Crystal record: Au3Zn3Ga2 (Amm2)

This crystal was derived from Cd3Zn3Ga2 (Amm2; itself made from Cd3Ga by substitution) by replacing Cd by Au.

PBEsol: plane-wave DFT (VASP), gave the structure

Computing times, on virtual CPUs of a shared server
Method | k-points | One run
PBEsol (VASP) | 7×7×7 | 2.4 min on 1 CPU
One run is the wall time to compute the 8-atom cell from scratch, at fixed geometry with those k-points, plus any analysis of its bands, orbitals and charges, which differs between methods.

The density of states is a broadened average over interpolated bands, and can be 20% or more from the value at the Fermi level itself. In a related crystal, the density of states at E_F still moved on a denser k-mesh.

The crystal is orthorhombic, Amm2 (No. 38), with a = 4.916 Å, b = 5.727 Å, c = 9.047 Å. Its sites are Zn 2b (1/2, 0, 0.174), 4d (0, 0.236, 0.074); Ga 2a (0, 0, 0.331), 2b (1/2, 0, 0.676); Au 4e (1/2, 0.249, 0.429), 2a (0, 0, 0.812).

Property | PBEsol
Formation energy (eV/atom) | −0.130
Volume per atom (Å³) | 15.92
Density of states at E_F (states/eV per atom) | 0.21

It has no band gap in PBEsol. The machine-learned potential MACE-MPA-0 has no result, as it relaxes the crystal to another structure.